Relaxed structures: SrBi2O6

In SrBi2O6, one Bi atom in 6 was replaced by Ru or Hf. All runs used one cell of 27 atoms, in which the atoms and the lattice relaxed.

SrBi2O6 (P-31m), relaxed in AM05 (VASP):
{"group": "P-31m", "cell": {"a": 5.583, "c": 5.4}, "sites": [["Bi", "2d", "1/3", "2/3", 0.5], ["O", "6k", 0, 0.3702, 0.7177], ["Sr", "1a", 0, 0, 0]]}

SrBi2O6 (P-31m), relaxed in vdW-DF-cx (SIESTA):
{"group": "P-31m", "cell": {"a": 5.68, "c": 5.363}, "sites": [["Bi", "2d", "1/3", "2/3", 0.5], ["O", "6k", 0, 0.3708, 0.7261], ["Sr", "1a", 0, 0, 0]]}

Ru substituting for Bi in SrBi2O6 (P-31m), 1 in 6, spin-polarized, relaxed in r2SCAN (our DFT code):
{"group": "R32", "cell": {"a": 9.551, "c": 16.048}, "sites": [["Bi", "6c", 0, 0, 0.1671], ["Bi", "9e", 0, 0.6738, 0.5], ["O", "18f", 0.0781, 0.8687, 0.7588], ["O", "18f", 0.0851, 0.8908, 0.4315], ["O", "18f", 0.093, 0.8805, 0.095], ["Ru", "3b", 0, 0, 0.5], ["Sr", "9d", 0, 0.3389, 0]]}

Ru substituting for Bi in SrBi2O6 (P-31m), 1 in 6, spin-polarized, relaxed in PBEsol (our DFT code):
{"group": "R32", "cell": {"a": 9.561, "c": 15.932}, "sites": [["Bi", "6c", 0, 0, 0.1672], ["Bi", "9e", 0, 0.6737, 0.5], ["O", "18f", 0.0784, 0.8689, 0.7575], ["O", "18f", 0.0857, 0.8931, 0.4313], ["O", "18f", 0.0943, 0.8815, 0.0941], ["Ru", "3b", 0, 0, 0.5], ["Sr", "9d", 0, 0.3389, 0]]}

Ru substituting for Bi in SrBi2O6 (P-31m), 1 in 6, spin-polarized, relaxed in AM05 (VASP):
{"group": "R32", "cell": {"a": 9.582, "c": 16.11}, "sites": [["Bi", "6c", 0, 0, 0.1672], ["Bi", "9e", 0, 0.6737, 0.5], ["O", "18f", 0.0781, 0.8689, 0.7583], ["O", "18f", 0.0856, 0.8934, 0.4321], ["O", "18f", 0.0938, 0.8813, 0.0947], ["Ru", "3b", 0, 0, 0.5], ["Sr", "9d", 0, 0.3383, 0]]}

Ru substituting for Bi in SrBi2O6 (P-31m), 1 in 6, spin-polarized, relaxed in TM (VASP):
{"group": "R32", "cell": {"a": 9.6, "c": 15.972}, "sites": [["Bi", "6c", 0, 0, 0.1674], ["Bi", "9e", 0, 0.6739, 0.5], ["O", "18f", 0.0774, 0.8681, 0.7568], ["O", "18f", 0.0853, 0.8917, 0.4303], ["O", "18f", 0.0942, 0.8814, 0.0938], ["Ru", "3b", 0, 0, 0.5], ["Sr", "9d", 0, 0.34, 0]]}

Ru substituting for Bi in SrBi2O6 (P-31m), 1 in 6, spin-polarized, relaxed in vdW-DF-cx (SIESTA):
{"group": "R32", "cell": {"a": 9.747, "c": 15.93}, "sites": [["Bi", "6c", 0, 0, 0.168], ["Bi", "9e", 0, 0.6746, 0.5], ["O", "18f", 0.0751, 0.8665, 0.754], ["O", "18f", 0.0852, 0.8969, 0.4302], ["O", "18f", 0.0968, 0.8834, 0.0929], ["Ru", "3b", 0, 0, 0.5], ["Sr", "9d", 0, 0.341, 0]]}

Hf substituting for Bi in SrBi2O6 (P-31m), 1 in 6, spin-polarized, relaxed in r2SCAN (our DFT code) (doubtful):
{"group": "R32", "cell": {"a": 9.67, "c": 15.925}, "sites": [["Bi", "6c", 0, 0, 0.1653], ["Bi", "9e", 0, 0.6674, 0.5], ["Hf", "3b", 0, 0, 0.5], ["O", "18f", 0.0834, 0.8756, 0.4283], ["O", "18f", 0.0861, 0.877, 0.761], ["O", "18f", 0.0884, 0.8773, 0.0938], ["Sr", "9d", 0, 0.34, 0]]}

Hf substituting for Bi in SrBi2O6 (P-31m), 1 in 6, spin-polarized, relaxed in PBEsol (our DFT code):
{"group": "R32", "cell": {"a": 9.667, "c": 15.834}, "sites": [["Bi", "6c", 0, 0, 0.165], ["Bi", "9e", 0, 0.6681, 0.5], ["Hf", "3b", 0, 0, 0.5], ["O", "18f", 0.083, 0.8763, 0.4274], ["O", "18f", 0.0865, 0.8772, 0.7601], ["O", "18f", 0.0899, 0.8781, 0.0929], ["Sr", "9d", 0, 0.3415, 0]]}

Hf substituting for Bi in SrBi2O6 (P-31m), 1 in 6, spin-polarized, relaxed in AM05 (VASP):
{"group": "R32", "cell": {"a": 9.678, "c": 16.038}, "sites": [["Bi", "6c", 0, 0, 0.1651], ["Bi", "9e", 0, 0.6685, 0.5], ["Hf", "3b", 0, 0, 0.5], ["O", "18f", 0.0835, 0.8773, 0.4286], ["O", "18f", 0.086, 0.8767, 0.7609], ["O", "18f", 0.0896, 0.8779, 0.0937], ["Sr", "9d", 0, 0.3416, 0]]}

Hf substituting for Bi in SrBi2O6 (P-31m), 1 in 6, spin-polarized, relaxed in TM (VASP):
{"group": "R32", "cell": {"a": 9.706, "c": 15.856}, "sites": [["Bi", "6c", 0, 0, 0.1653], ["Bi", "9e", 0, 0.6682, 0.5], ["Hf", "3b", 0, 0, 0.5], ["O", "18f", 0.0842, 0.878, 0.4274], ["O", "18f", 0.0854, 0.8763, 0.7593], ["O", "18f", 0.0895, 0.8777, 0.0923], ["Sr", "9d", 0, 0.3408, 0]]}

Hf substituting for Bi in SrBi2O6 (P-31m), 1 in 6, spin-polarized, relaxed in vdW-DF-cx (SIESTA):
{"group": "R32", "cell": {"a": 9.834, "c": 15.89}, "sites": [["Bi", "6c", 0, 0, 0.1649], ["Bi", "9e", 0, 0.6697, 0.5], ["Hf", "3b", 0, 0, 0.5], ["O", "18f", 0.0836, 0.8804, 0.4265], ["O", "18f", 0.0843, 0.8754, 0.7577], ["O", "18f", 0.0907, 0.8782, 0.0908], ["Sr", "9d", 0, 0.3428, 0]]}
